Triclinic Sn2Ge4Si3C3 from first principles

Sn2Ge4Si3C3 was derived from Ge2SiC (R3m; itself made from C by substitution) by replacing 33.3% of the Ge by Sn in an ordered pattern.

How was it computed?
We optimised the atoms and lattice with plane-wave r2SCAN. For comparison we relaxed it with the hybrid HSE06.

Computing times, on virtual CPUs of a shared AMD EPYC server
Method | k-points | One run
r2SCAN | 6×6×5 | 3.8 min on 1 CPU
r2SCAN (second run) | 6×6×5 | 3.6 min on 4 CPUs
HSE06 | 6×6×5 | 2.4 min on 6 CPUs
One run is the wall time to compute the 12-atom cell from scratch, at fixed geometry with those k-points, plus any analysis of its bands, orbitals and charges, which differs between methods.

The formation energy's elemental references include diamond-cubic C. HSE06 tends to make a metal's bands too wide and its moments too large, so a GGA is often nearer to measurement.

What does the calculation predict?
Property | Method and value
Formation energy (eV/atom) | r2SCAN gives 0.594, HSE06 gives 0.637
Volume per atom (Å³) | r2SCAN gives 18.10, HSE06 gives 17.95

It has no band gap in r2SCAN. It has none in HSE06 either.

What is known of its stability?
At 0 K, r2SCAN finds no imaginary vibration at the zone centre. In r2SCAN it is unstable against its elements.

Where are the atoms?
Triclinic, P1 (No. 1), with a = 6.382 Å, b = 6.390 Å, c = 6.493 Å, α = 80.8°, β = 71.1°, γ = 60.1°
C (0.995, 0.023, 0.009), (0.646, 0.664, 0.011), (0.358, 0.308, 0.991)
Si (0.522, 0.975, 0.509), (0.165, 0.692, 0.487), (0.809, 0.339, 0.511)
Ge (0.371, 0.994, 0.905), (0.696, 0.333, 0.905), (0.553, 0.666, 0.338), (0.882, 0.013, 0.336)
Sn (0.032, 0.668, 0.901), (0.221, 0.326, 0.346)